Relaxed structures: ZnO

One point defect at a time was put into ZnO: Cu interstitial; Li interstitial. The perfect cell has 32 atoms. Its lattice was held, and the atoms relaxed.

A neutral Cu interstitial in ZnO (P42/mnm), 32-atom cell, relaxed in r2SCAN:
{"group": "C2/m", "cell": {"a": 11.027, "b": 12.995, "c": 7.797, "beta": 135.0}, "sites": [["Cu", "2c", 0, 0, 0.5], ["O", "4i", 0.2343, 0, 0.674], ["O", "4i", 0.2406, 0.5, 0.6779], ["O", "8j", 0.0566, 0.3753, 0.8153], ["O", "8j", 0.0765, 0.1262, 0.8468], ["O", "8j", 0.2378, 0.2485, 0.669], ["Zn", "4i", 0.0496, 0, 0.2418], ["Zn", "4i", 0.0791, 0.5, 0.318], ["Zn", "8j", 0.0696, 0.2459, 0.3075], ["Zn", "8j", 0.2237, 0.372, 0.7899], ["Zn", "8j", 0.2476, 0.3709, 0.1724]]}

A neutral Cu interstitial in ZnO (P42/mnm), 32-atom cell, relaxed in PBEsol:
{"group": "C2/m", "cell": {"a": 11.032, "b": 12.96, "c": 7.801, "beta": 135.0}, "sites": [["Cu", "2c", 0, 0, 0.5], ["O", "4i", 0.2333, 0, 0.6726], ["O", "4i", 0.2394, 0.5, 0.6756], ["O", "8j", 0.0579, 0.3754, 0.8177], ["O", "8j", 0.0764, 0.1264, 0.8484], ["O", "8j", 0.2365, 0.2484, 0.6671], ["Zn", "4i", 0.0501, 0, 0.2421], ["Zn", "4i", 0.0784, 0.5, 0.3165], ["Zn", "8j", 0.0696, 0.2463, 0.306], ["Zn", "8j", 0.223, 0.3721, 0.7889], ["Zn", "8j", 0.2498, 0.1292, 0.8254]]}

A neutral Li interstitial in ZnO (P42/mnm), 32-atom cell, relaxed in r2SCAN:
{"group": "I-4", "cell": {"a": 7.797, "c": 12.995}, "sites": [["Li", "2a", 0, 0, 0], ["O", "8g", 0.0518, 0.7479, 0.438], ["O", "8g", 0.0605, 0.7417, 0.6859], ["O", "8g", 0.0725, 0.7523, 0.1894], ["O", "8g", 0.0738, 0.7728, 0.9418], ["Zn", "8g", 0.0587, 0.2875, 0.0663], ["Zn", "8g", 0.0629, 0.2537, 0.8163], ["Zn", "8g", 0.0754, 0.2396, 0.3084], ["Zn", "8g", 0.0826, 0.2451, 0.5645]]}

A neutral Li interstitial in ZnO (P42/mnm), 32-atom cell, relaxed in PBEsol:
{"group": "I-4", "cell": {"a": 7.801, "c": 12.96}, "sites": [["Li", "2a", 0, 0, 0], ["O", "8g", 0.0525, 0.7484, 0.438], ["O", "8g", 0.0613, 0.7418, 0.686], ["O", "8g", 0.0728, 0.7522, 0.1893], ["O", "8g", 0.0739, 0.7721, 0.9418], ["Zn", "8g", 0.0591, 0.2877, 0.0664], ["Zn", "8g", 0.0629, 0.2535, 0.8163], ["Zn", "8g", 0.0753, 0.2399, 0.3084], ["Zn", "8g", 0.0822, 0.2456, 0.5646]]}
